Relaxed structures: Ti2AlC

In Ti2AlC, one Al atom in 8 was replaced by Ag, Sb or Pt. All runs used one cell of 32 atoms, in which the atoms and the lattice relaxed.

Ag substituting for Al in Ti2AlC (P63/mmc), 1 in 8, relaxed in r2SCAN:
{"group": "P-6m2", "cell": {"a": 6.105, "c": 13.8}, "sites": [["Ag", "1a", 0, 0, 0], ["Al", "1f", "2/3", "1/3", 0.5], ["Al", "3j", 0.504, 0.0081, 0], ["Al", "3k", 0.1665, 0.333, 0.5], ["C", "2h", "1/3", "2/3", 0.2513], ["C", "6n", 0.333, 0.1665, 0.2509], ["Ti", "2g", 0, 0, 0.3346], ["Ti", "2i", "2/3", "1/3", 0.168], ["Ti", "6n", 0.1671, 0.3342, 0.1686], ["Ti", "6n", 0.5004, 0.0009, 0.3345]]}

Ag substituting for Al in Ti2AlC (P63/mmc), 1 in 8, relaxed in PBEsol:
{"group": "P-6m2", "cell": {"a": 6.068, "c": 13.717}, "sites": [["Ag", "1a", 0, 0, 0], ["Al", "1f", "2/3", "1/3", 0.5], ["Al", "3j", 0.5041, 0.0081, 0], ["Al", "3k", 0.1665, 0.333, 0.5], ["C", "2h", "1/3", "2/3", 0.2514], ["C", "6n", 0.333, 0.1665, 0.2508], ["Ti", "2g", 0, 0, 0.3344], ["Ti", "2i", "2/3", "1/3", 0.1681], ["Ti", "6n", 0.1671, 0.3343, 0.1686], ["Ti", "6n", 0.5004, 0.0008, 0.3343]]}

Ag substituting for Al in Ti2AlC (P63/mmc), 1 in 8, relaxed in r2SCAN+SOC:
{"group": "P-6m2", "cell": {"a": 6.105, "c": 13.8}, "sites": [["Ag", "1a", 0, 0, 0], ["Al", "1f", "2/3", "1/3", 0.5], ["Al", "3j", 0.5041, 0.0081, 0], ["Al", "3k", 0.1665, 0.333, 0.5], ["C", "2h", "1/3", "2/3", 0.2513], ["C", "6n", 0.333, 0.1665, 0.2509], ["Ti", "2g", 0, 0, 0.3346], ["Ti", "2i", "2/3", "1/3", 0.168], ["Ti", "6n", 0.1671, 0.3342, 0.1685], ["Ti", "6n", 0.5004, 0.0009, 0.3345]]}

Ag substituting for Al in Ti2AlC (P63/mmc), 1 in 8, relaxed in HSE06:
{"group": "P-6m2", "cell": {"a": 6.08, "c": 13.769}, "sites": [["Ag", "1a", 0, 0, 0], ["Al", "1f", "2/3", "1/3", 0.5], ["Al", "3j", 0.5042, 0.0085, 0], ["Al", "3k", 0.1664, 0.3328, 0.5], ["C", "2h", "1/3", "2/3", 0.2517], ["C", "6n", 0.3331, 0.1665, 0.2512], ["Ti", "2g", 0, 0, 0.3345], ["Ti", "2i", "2/3", "1/3", 0.1687], ["Ti", "6n", 0.1671, 0.3343, 0.1695], ["Ti", "6n", 0.5006, 0.0012, 0.3344]]}

Sb substituting for Al in Ti2AlC (P63/mmc), 1 in 8, relaxed in r2SCAN:
{"group": "P-6m2", "cell": {"a": 6.137, "c": 13.667}, "sites": [["Al", "1f", "2/3", "1/3", 0.5], ["Al", "3j", 0.5016, 0.0031, 0], ["Al", "3k", 0.1665, 0.3331, 0.5], ["C", "2h", "1/3", "2/3", 0.2507], ["C", "6n", 0.3329, 0.1665, 0.2499], ["Sb", "1a", 0, 0, 0], ["Ti", "2g", 0, 0, 0.3332], ["Ti", "2i", "2/3", "1/3", 0.1664], ["Ti", "6n", 0.1684, 0.3367, 0.1665], ["Ti", "6n", 0.5002, 0.0005, 0.3337]]}

Sb substituting for Al in Ti2AlC (P63/mmc), 1 in 8, relaxed in PBEsol:
{"group": "P-6m2", "cell": {"a": 6.1, "c": 13.587}, "sites": [["Al", "1f", "2/3", "1/3", 0.5], ["Al", "3j", 0.5016, 0.0031, 0], ["Al", "3k", 0.1666, 0.3332, 0.5], ["C", "2h", "1/3", "2/3", 0.2506], ["C", "6n", 0.333, 0.1665, 0.2499], ["Sb", "1a", 0, 0, 0], ["Ti", "2g", 0, 0, 0.333], ["Ti", "2i", "2/3", "1/3", 0.1666], ["Ti", "6n", 0.1681, 0.3362, 0.1666], ["Ti", "6n", 0.5002, 0.0003, 0.3334]]}

Sb substituting for Al in Ti2AlC (P63/mmc), 1 in 8, relaxed in r2SCAN+SOC:
{"group": "P-6m2", "cell": {"a": 6.137, "c": 13.667}, "sites": [["Al", "1f", "2/3", "1/3", 0.5], ["Al", "3j", 0.5016, 0.0032, 0], ["Al", "3k", 0.1665, 0.3331, 0.5], ["C", "2h", "1/3", "2/3", 0.2507], ["C", "6n", 0.3329, 0.1665, 0.2499], ["Sb", "1a", 0, 0, 0], ["Ti", "2g", 0, 0, 0.3332], ["Ti", "2i", "2/3", "1/3", 0.1664], ["Ti", "6n", 0.1683, 0.3367, 0.1665], ["Ti", "6n", 0.5002, 0.0005, 0.3337]]}

Sb substituting for Al in Ti2AlC (P63/mmc), 1 in 8, relaxed in HSE06:
{"group": "P-6m2", "cell": {"a": 6.112, "c": 13.614}, "sites": [["Al", "1f", "2/3", "1/3", 0.5], ["Al", "3j", 0.5021, 0.0041, 0], ["Al", "3k", 0.1668, 0.3336, 0.5], ["C", "2h", "1/3", "2/3", 0.2507], ["C", "6n", 0.333, 0.1665, 0.2498], ["Sb", "1a", 0, 0, 0], ["Ti", "2g", 0, 0, 0.3326], ["Ti", "2i", "2/3", "1/3", 0.1668], ["Ti", "6n", 0.1684, 0.3368, 0.1668], ["Ti", "6n", 0.5002, 0.0004, 0.3332]]}

Pt substituting for Al in Ti2AlC (P63/mmc), 1 in 8, relaxed in r2SCAN:
{"group": "P-6m2", "cell": {"a": 6.087, "c": 13.729}, "sites": [["Al", "1f", "2/3", "1/3", 0.5], ["Al", "3j", 0.5063, 0.0127, 0], ["Al", "3k", 0.1667, 0.3335, 0.5], ["C", "2h", "1/3", "2/3", 0.2491], ["C", "6n", 0.3324, 0.1662, 0.2498], ["Pt", "1a", 0, 0, 0], ["Ti", "2g", 0, 0, 0.3342], ["Ti", "2i", "2/3", "1/3", 0.1671], ["Ti", "6n", 0.0005, 0.5003, 0.3334], ["Ti", "6n", 0.1653, 0.3305, 0.1648]]}

Pt substituting for Al in Ti2AlC (P63/mmc), 1 in 8, relaxed in PBEsol:
{"group": "P-6m2", "cell": {"a": 6.05, "c": 13.65}, "sites": [["Al", "1f", "2/3", "1/3", 0.5], ["Al", "3j", 0.5061, 0.0121, 0], ["Al", "3k", 0.1666, 0.3333, 0.5], ["C", "2h", "1/3", "2/3", 0.249], ["C", "6n", 0.3324, 0.1662, 0.2498], ["Pt", "1a", 0, 0, 0], ["Ti", "2g", 0, 0, 0.334], ["Ti", "2i", "2/3", "1/3", 0.1672], ["Ti", "6n", 0.0006, 0.5003, 0.3332], ["Ti", "6n", 0.1653, 0.3306, 0.165]]}

Pt substituting for Al in Ti2AlC (P63/mmc), 1 in 8, relaxed in r2SCAN+SOC:
{"group": "P-6m2", "cell": {"a": 6.086, "c": 13.723}, "sites": [["Al", "1f", "2/3", "1/3", 0.5], ["Al", "3j", 0.5063, 0.0127, 0], ["Al", "3k", 0.1668, 0.3335, 0.5], ["C", "2h", "1/3", "2/3", 0.249], ["C", "6n", 0.3324, 0.1662, 0.2497], ["Pt", "1a", 0, 0, 0], ["Ti", "2g", 0, 0, 0.3341], ["Ti", "2i", "2/3", "1/3", 0.167], ["Ti", "6n", 0.0006, 0.5003, 0.3334], ["Ti", "6n", 0.1652, 0.3304, 0.1646]]}

Pt substituting for Al in Ti2AlC (P63/mmc), 1 in 8, relaxed in HISS:
{"group": "P-6m2", "cell": {"a": 6.037, "c": 13.651}, "sites": [["Al", "1f", "2/3", "1/3", 0.5], ["Al", "3j", 0.5063, 0.0127, 0], ["Al", "3k", 0.1666, 0.3331, 0.5], ["C", "2h", "1/3", "2/3", 0.2496], ["C", "6n", 0.3326, 0.1663, 0.25], ["Pt", "1a", 0, 0, 0], ["Ti", "2g", 0, 0, 0.3339], ["Ti", "2i", "2/3", "1/3", 0.1674], ["Ti", "6n", 0.0002, 0.5001, 0.3333], ["Ti", "6n", 0.1653, 0.3306, 0.1654]]}

Pt substituting for Al in Ti2AlC (P63/mmc), 1 in 8, relaxed in HSE06:
{"group": "P-6m2", "cell": {"a": 6.061, "c": 13.691}, "sites": [["Al", "1f", "2/3", "1/3", 0.5], ["Al", "3j", 0.5064, 0.0127, 0], ["Al", "3k", 0.1666, 0.3331, 0.5], ["C", "2h", "1/3", "2/3", 0.2494], ["C", "6n", 0.3325, 0.1663, 0.2501], ["Pt", "1a", 0, 0, 0], ["Ti", "2g", 0, 0, 0.3339], ["Ti", "2i", "2/3", "1/3", 0.1675], ["Ti", "6n", 0.0004, 0.5002, 0.3333], ["Ti", "6n", 0.1652, 0.3303, 0.1654]]}
